Relaxed structures: Ga3Al2As5

In Ga3Al2As5, one Ga atom in 9 (site 2 of 2) was replaced by Si, Zn or Ge. All runs used one cell of 30 atoms, in which the atoms and the lattice relaxed.

Ga3Al2As5 (I-4m2), relaxed in r2SCAN (VASP):
{"group": "I-4m2", "cell": {"a": 4.012, "c": 28.352}, "sites": [["Al", "4e", 0, 0, 0.3001], ["As", "2d", 0, 0.5, 0.75], ["As", "4f", 0, 0.5, 0.15], ["As", "4f", 0, 0.5, 0.5499], ["Ga", "2b", 0, 0, 0.5], ["Ga", "4e", 0, 0, 0.0998]]}

Ga3Al2As5 (I-4m2), relaxed in PBEsol (GPAW):
{"group": "I-4m2", "cell": {"a": 4.023, "c": 28.428}, "sites": [["Al", "4e", 0, 0, 0.3], ["As", "2c", 0, 0.5, 0.25], ["As", "4f", 0, 0.5, 0.05], ["As", "4f", 0, 0.5, 0.6503], ["Ga", "2b", 0, 0, 0.5], ["Ga", "4e", 0, 0, 0.1001]]}

Si substituting for Ga (site 2 of 2) in Ga3Al2As5 (I-4m2), 1 in 9, relaxed in r2SCAN (VASP):
{"group": "F222", "cell": {"a": 5.696, "b": 17.054, "c": 28.209}, "sites": [["Al", "8g", 0, 0, 0.3], ["Al", "16k", 0.0007, 0.1671, 0.1998], ["As", "4d", 0.25, 0.25, 0.75], ["As", "8h", 0.25, 0.25, 0.1491], ["As", "8h", 0.25, 0.25, 0.5499], ["As", "8i", 0.25, 0.0837, 0.25], ["As", "16k", 0.2442, 0.0819, 0.4514], ["As", "16k", 0.248, 0.0832, 0.8501], ["Ga", "8f", 0, 0.1671, 0], ["Ga", "8g", 0, 0, 0.0995], ["Ga", "16k", 0.0042, 0.1663, 0.5998], ["Si", "4b", 0, 0, 0.5]]}

Si substituting for Ga (site 2 of 2) in Ga3Al2As5 (I-4m2), 1 in 9, relaxed in PBEsol (GPAW):
{"group": "F222", "cell": {"a": 5.707, "b": 17.084, "c": 28.318}, "sites": [["Al", "8g", 0, 0, 0.2999], ["Al", "16k", 0.0008, 0.1672, 0.1999], ["As", "4d", 0.25, 0.25, 0.75], ["As", "8h", 0.25, 0.25, 0.1493], ["As", "8h", 0.25, 0.25, 0.5501], ["As", "8i", 0.25, 0.0838, 0.25], ["As", "16k", 0.2435, 0.0817, 0.4513], ["As", "16k", 0.2478, 0.0831, 0.8497], ["Ga", "8f", 0, 0.1669, 0], ["Ga", "8g", 0, 0, 0.0997], ["Ga", "16k", 0.0042, 0.1662, 0.6001], ["Si", "4b", 0, 0, 0.5]]}

Zn substituting for Ga (site 2 of 2) in Ga3Al2As5 (I-4m2), 1 in 9, relaxed in r2SCAN (VASP):
{"group": "F222", "cell": {"a": 5.663, "b": 16.933, "c": 28.503}, "sites": [["Al", "8g", 0, 0, 0.3001], ["Al", "16k", 0.0005, 0.1664, 0.8001], ["As", "4d", 0.25, 0.25, 0.75], ["As", "8h", 0.25, 0.25, 0.1503], ["As", "8h", 0.25, 0.25, 0.5498], ["As", "8i", 0.25, 0.0832, 0.25], ["As", "16k", 0.2489, 0.0834, 0.6499], ["As", "16k", 0.2493, 0.0825, 0.4503], ["Ga", "8f", 0, 0.1654, 0], ["Ga", "8g", 0, 0, 0.0996], ["Ga", "16k", 0.0036, 0.1663, 0.4005], ["Zn", "4b", 0, 0, 0.5]]}

Zn substituting for Ga (site 2 of 2) in Ga3Al2As5 (I-4m2), 1 in 9, relaxed in PBEsol (GPAW):
{"group": "F222", "cell": {"a": 5.675, "b": 16.973, "c": 28.564}, "sites": [["Al", "8g", 0, 0, 0.3001], ["Al", "16k", 0.0006, 0.1664, 0.8], ["As", "4d", 0.25, 0.25, 0.75], ["As", "8h", 0.25, 0.25, 0.1505], ["As", "8h", 0.25, 0.25, 0.5499], ["As", "8i", 0.25, 0.0832, 0.25], ["As", "16k", 0.2475, 0.0819, 0.4506], ["As", "16k", 0.2491, 0.0834, 0.65], ["Ga", "8f", 0, 0.1653, 0], ["Ga", "8g", 0, 0, 0.0995], ["Ga", "16k", 0.0039, 0.1662, 0.4004], ["Zn", "4b", 0, 0, 0.5]]}

Ge substituting for Ga (site 2 of 2) in Ga3Al2As5 (I-4m2), 1 in 9, relaxed in r2SCAN (VASP):
{"group": "F222", "cell": {"a": 5.697, "b": 17.1, "c": 28.411}, "sites": [["Al", "8g", 0, 0, 0.2998], ["Al", "16k", 0.0001, 0.1664, 0.7998], ["As", "4d", 0.25, 0.25, 0.75], ["As", "8h", 0.25, 0.25, 0.1507], ["As", "8h", 0.25, 0.25, 0.5501], ["As", "8i", 0.25, 0.0831, 0.25], ["As", "16k", 0.2441, 0.0854, 0.051], ["As", "16k", 0.2487, 0.0834, 0.6504], ["Ga", "8f", 0, 0.1677, 0], ["Ga", "8g", 0, 0, 0.1008], ["Ga", "16k", 0.0007, 0.1675, 0.6005], ["Ge", "4b", 0, 0, 0.5]]}

Ge substituting for Ga (site 2 of 2) in Ga3Al2As5 (I-4m2), 1 in 9, relaxed in PBEsol (GPAW):
{"group": "F222", "cell": {"a": 5.712, "b": 17.14, "c": 28.462}, "sites": [["Al", "8g", 0, 0, 0.2997], ["Al", "16k", 0, 0.1666, 0.7997], ["As", "4d", 0.25, 0.25, 0.75], ["As", "8h", 0.25, 0.25, 0.1507], ["As", "8h", 0.25, 0.25, 0.5502], ["As", "8i", 0.25, 0.0832, 0.25], ["As", "16k", 0.2463, 0.0847, 0.0508], ["As", "16k", 0.2494, 0.0834, 0.6506], ["Ga", "8f", 0, 0.1676, 0], ["Ga", "8g", 0, 0, 0.1008], ["Ga", "16k", 0.0013, 0.1673, 0.6007], ["Ge", "4b", 0, 0, 0.5]]}
